Relaxed structures: Ti4AuSbN2

In Ti4AuSbN2, one Sb atom in 4 was replaced by Sn or Pb. All runs used one cell of 32 atoms, in which the atoms and the lattice relaxed.

Ti4AuSbN2 (P-6m2), relaxed in HSE06:
{"group": "P-6m2", "cell": {"a": 3.109, "c": 13.099}, "sites": [["Au", "1a", 0, 0, 0], ["N", "2i", "2/3", "1/3", 0.2492], ["Sb", "1d", "1/3", "2/3", 0.5], ["Ti", "2g", 0, 0, 0.333], ["Ti", "2h", "1/3", "2/3", 0.1691]]}

Ti4AuSbN2 (P-6m2), relaxed in HISS:
{"group": "P-6m2", "cell": {"a": 3.095, "c": 13.069}, "sites": [["Au", "1a", 0, 0, 0], ["N", "2i", "2/3", "1/3", 0.2492], ["Sb", "1d", "1/3", "2/3", 0.5], ["Ti", "2g", 0, 0, 0.3339], ["Ti", "2h", "1/3", "2/3", 0.1692]]}

Sn substituting for Sb in Ti4AuSbN2 (P-6m2), 1 in 4, relaxed in r2SCAN:
{"group": "P-6m2", "cell": {"a": 6.229, "c": 13.236}, "sites": [["Au", "1c", "1/3", "2/3", 0], ["Au", "3j", 0.3331, 0.1665, 0], ["N", "2i", "2/3", "1/3", 0.2454], ["N", "6n", 0.1663, 0.3325, 0.2466], ["Sb", "3k", 0.5001, 0.0003, 0.5], ["Sn", "1b", 0, 0, 0.5], ["Ti", "2g", 0, 0, 0.1653], ["Ti", "2h", "1/3", "2/3", 0.3302], ["Ti", "6n", 0.3352, 0.1676, 0.3302], ["Ti", "6n", 0.5001, 0.0003, 0.1653]]}

Sn substituting for Sb in Ti4AuSbN2 (P-6m2), 1 in 4, relaxed in PBEsol:
{"group": "P-6m2", "cell": {"a": 6.169, "c": 13.195}, "sites": [["Au", "1c", "1/3", "2/3", 0], ["Au", "3j", 0.333, 0.1665, 0], ["N", "2i", "2/3", "1/3", 0.2457], ["N", "6n", 0.1664, 0.3328, 0.2467], ["Sb", "3k", 0.5002, 0.0005, 0.5], ["Sn", "1b", 0, 0, 0.5], ["Ti", "2g", 0, 0, 0.1658], ["Ti", "2h", "1/3", "2/3", 0.3301], ["Ti", "6n", 0.3349, 0.1674, 0.3299], ["Ti", "6n", 0.5001, 0.0002, 0.1657]]}

Sn substituting for Sb in Ti4AuSbN2 (P-6m2), 1 in 4, relaxed in r2SCAN+SOC:
{"group": "P-6m2", "cell": {"a": 6.226, "c": 13.218}, "sites": [["Au", "1c", "1/3", "2/3", 0], ["Au", "3j", 0.333, 0.1665, 0], ["N", "2i", "2/3", "1/3", 0.2452], ["N", "6n", 0.1663, 0.3326, 0.2464], ["Sb", "3k", 0.5001, 0.0003, 0.5], ["Sn", "1b", 0, 0, 0.5], ["Ti", "2g", 0, 0, 0.1648], ["Ti", "2h", "1/3", "2/3", 0.3302], ["Ti", "6n", 0.3352, 0.1676, 0.3301], ["Ti", "6n", 0.5001, 0.0002, 0.1648]]}

Sn substituting for Sb in Ti4AuSbN2 (P-6m2), 1 in 4, relaxed in HSE06:
{"group": "P-6m2", "cell": {"a": 6.184, "c": 13.234}, "sites": [["Au", "1c", "1/3", "2/3", 0], ["Au", "3j", 0.3331, 0.1665, 0], ["N", "2i", "2/3", "1/3", 0.2461], ["N", "6n", 0.1662, 0.3324, 0.2476], ["Sb", "3k", 0.5001, 0.0002, 0.5], ["Sn", "1b", 0, 0, 0.5], ["Ti", "2g", 0, 0, 0.1671], ["Ti", "2h", "1/3", "2/3", 0.3311], ["Ti", "6n", 0.336, 0.168, 0.3312], ["Ti", "6n", 0.5002, 0.0004, 0.1672]]}

Pb substituting for Sb in Ti4AuSbN2 (P-6m2), 1 in 4, relaxed in r2SCAN:
{"group": "P-6m2", "cell": {"a": 6.249, "c": 13.24}, "sites": [["Au", "1c", "1/3", "2/3", 0], ["Au", "3j", 0.3325, 0.1663, 0], ["N", "2i", "2/3", "1/3", 0.2444], ["N", "6n", 0.1664, 0.3329, 0.2462], ["Pb", "1b", 0, 0, 0.5], ["Sb", "3k", 0.5005, 0.0011, 0.5], ["Ti", "2g", 0, 0, 0.1653], ["Ti", "2h", "1/3", "2/3", 0.3295], ["Ti", "6n", 0, 0.5, 0.1649], ["Ti", "6n", 0.3371, 0.1686, 0.3283]]}

Pb substituting for Sb in Ti4AuSbN2 (P-6m2), 1 in 4, relaxed in PBEsol:
{"group": "P-6m2", "cell": {"a": 6.189, "c": 13.195}, "sites": [["Au", "1c", "1/3", "2/3", 0], ["Au", "3j", 0.3325, 0.1662, 0], ["N", "2i", "2/3", "1/3", 0.2447], ["N", "6n", 0.1666, 0.3332, 0.2462], ["Pb", "1b", 0, 0, 0.5], ["Sb", "3k", 0.5006, 0.0012, 0.5], ["Ti", "2g", 0, 0, 0.1658], ["Ti", "2h", "1/3", "2/3", 0.3294], ["Ti", "6n", 0.0002, 0.5001, 0.1652], ["Ti", "6n", 0.3365, 0.1683, 0.328]]}

Pb substituting for Sb in Ti4AuSbN2 (P-6m2), 1 in 4, relaxed in r2SCAN+SOC:
{"group": "P-6m2", "cell": {"a": 6.247, "c": 13.211}, "sites": [["Au", "1c", "1/3", "2/3", 0], ["Au", "3j", 0.3324, 0.1662, 0], ["N", "2i", "2/3", "1/3", 0.2445], ["N", "6n", 0.1664, 0.3329, 0.2461], ["Pb", "1b", 0, 0, 0.5], ["Sb", "3k", 0.5005, 0.001, 0.5], ["Ti", "2g", 0, 0, 0.1649], ["Ti", "2h", "1/3", "2/3", 0.3297], ["Ti", "6n", 0.0001, 0.5001, 0.1645], ["Ti", "6n", 0.3369, 0.1685, 0.3284]]}

Pb substituting for Sb in Ti4AuSbN2 (P-6m2), 1 in 4, relaxed in HSE06:
{"group": "P-6m2", "cell": {"a": 6.202, "c": 13.241}, "sites": [["Au", "1c", "1/3", "2/3", 0], ["Au", "3j", 0.3325, 0.1663, 0], ["N", "2i", "2/3", "1/3", 0.2451], ["N", "6n", 0.1665, 0.333, 0.2471], ["Pb", "1b", 0, 0, 0.5], ["Sb", "3k", 0.5005, 0.0011, 0.5], ["Ti", "2g", 0, 0, 0.1669], ["Ti", "2h", "1/3", "2/3", 0.3304], ["Ti", "6n", 0.3378, 0.1689, 0.3292], ["Ti", "6n", 0.5001, 0.0002, 0.1667]]}

Pb substituting for Sb in Ti4AuSbN2 (P-6m2), 1 in 4, relaxed in HISS:
{"group": "P-6m2", "cell": {"a": 6.173, "c": 13.217}, "sites": [["Au", "1c", "1/3", "2/3", 0], ["Au", "3j", 0.3325, 0.1662, 0], ["N", "2i", "2/3", "1/3", 0.2449], ["N", "6n", 0.1664, 0.3327, 0.2472], ["Pb", "1b", 0, 0, 0.5], ["Sb", "3k", 0.5005, 0.0009, 0.5], ["Ti", "2g", 0, 0, 0.167], ["Ti", "2h", "1/3", "2/3", 0.3313], ["Ti", "6n", 0.3384, 0.1692, 0.3302], ["Ti", "6n", 0.5001, 0.0002, 0.1669]]}
